Relaxed structures: IrGa

Films of IrGa with (110) faces were cut to different thicknesses. Each has the bulk's composition, and bare surfaces. The in-plane lattice was held at the bulk's, and all atoms relaxed.

The (110) surface of IrGa (Pm-3m), 4.3 Å film, relaxed in PBE (GPAW):
4
Lattice="3.0593 0 0 0 4.3264 0 0 0 15.1628" pbc="T T F"
Ga 1.53 0 6.392
Ir 0 2.163 6.594
Ir 0 0 8.568
Ga 1.53 2.163 8.771

The (110) surface of IrGa (Pm-3m), 6.5 Å film, relaxed in PBE (GPAW):
6
Lattice="3.0593 0 0 0 4.3264 0 0 0 17.3255" pbc="T T F"
Ga 1.53 0 6.355
Ir 0 2.163 6.63
Ir 0 0 8.663
Ga 1.53 2.163 8.663
Ir 0 2.163 10.696
Ga 1.53 0 10.97

The (110) surface of IrGa (Pm-3m), 8.7 Å film, relaxed in PBE (GPAW):
8
Lattice="3.0593 0 0 0 4.3264 0 0 0 19.4883" pbc="T T F"
Ga 1.53 0 6.302
Ir 0 2.163 6.622
Ir 0 0 8.721
Ga 1.53 2.163 8.652
Ga 1.53 0 10.836
Ir 0 2.163 10.767
Ir 0 0 12.866
Ga 1.53 2.163 13.187

The (110) surface of IrGa (Pm-3m), 10.8 Å film, relaxed in PBE (GPAW):
10
Lattice="3.0593 0 0 0 4.3264 0 0 0 21.6511" pbc="T T F"
Ga 1.53 0 6.275
Ir 0 2.163 6.628
Ga 1.53 2.163 8.645
Ir 0 0 8.739
Ga 1.53 0 10.826
Ir 0 2.163 10.826
Ir 0 0 12.912
Ga 1.53 2.163 13.007
Ir 0 2.163 15.023
Ga 1.53 0 15.376
